Zr4S3OH4Br4 (R3m)

This crystal was built from ZrSHBr (R3m) by replacing 25% of the S by O in an ordered pattern.

How was it computed?
Structure relaxed by r2SCAN+D3(BJ) in the program VASP. Also run on that structure: G0W0@r2SCAN (VASP).

Computing times, on virtual CPUs of a shared Intel Xeon server
Method | k-points | One run
r2SCAN+D3(BJ) (VASP) | 5×5×5 | 3.9 min on 4 CPUs
revTPSS (VASP) | 5×5×5 | 15 min on 1 CPU
rMS-RPBEl (VASP) | 5×5×5 | 14 min on 1 CPU
HSE06+D3 (VASP) | 3×3×3 | 17 min on 16 CPUs
G0W0@r2SCAN (VASP) | 2×2×2 | 12 min on 16 CPUs
evGW@r2SCAN (VASP) | 2×2×2 | 21 min on 16 CPUs
One run is the wall time to compute the 16-atom cell from scratch, at fixed geometry with those k-points, plus any analysis of its bands, orbitals and charges, which differs between methods. Semilocal runs correct the energies, forces and stresses of HSE06+D3 (VASP) for a coarse k-mesh, and a single run's time leaves them out.

The G0W0@r2SCAN k-mesh misses a band edge, which was reached by a step of 0.17 eV along the r2SCAN+D3(BJ) bands. The formation energy's elemental references include the Br2 molecule and the S8 molecule.

Where are the atoms?
The crystal is trigonal (R3m). Its primitive cell in extended XYZ format, in Å:
16
Lattice="-3.503 -6.0673 0 -3.503 6.0673 0 -3.503 2.0224 -6.6242" pbc="T T T"
H -3.473 4.028 -0.118
H -1.751 1.046 -0.118
H -5.254 1.011 -0.065
H -3.533 -2.04 -0.118
O -5.254 1.011 -5.657
S -7.004 4.046 -4.988
S -7.008 -2.021 -4.988
S -8.757 1.009 -4.988
Br -5.254 -0.991 -1.889
Br -6.988 2.012 -1.889
Br -3.521 2.012 -1.889
Br -5.254 5.056 -1.998
Zr -3.56 1.989 -6.551
Zr -5.254 5.056 -6.577
Zr -5.254 -0.945 -6.551
Zr -6.949 1.989 -6.551

What does the calculation predict?
Property | r2SCAN+D3(BJ) | G0W0@r2SCAN
Band gap (eV) | 2.55 | 3.58
Formation energy (eV/atom) | −1.618 | n/a
Volume per atom (Å³) | 17.60 | n/a
Harmonic-mean electron mass (m_e) | 1.700 | n/a

In r2SCAN+D3(BJ) the gap is indirect; the conduction edge is mainly Zr d. evGW@r2SCAN tends to overestimate gaps. The self-consistent evGW@r2SCAN in the program VASP gives a band gap of 3.88 eV.

What is known of its stability?
At 0 K, the machine-learned potential SevenNet-l3i5+D3(BJ) finds no imaginary vibration at the zone centre. Its r2SCAN+D3(BJ) energy of mixing from ZrSHBr and ZrOHBr in the R3m structure is +5 meV/atom.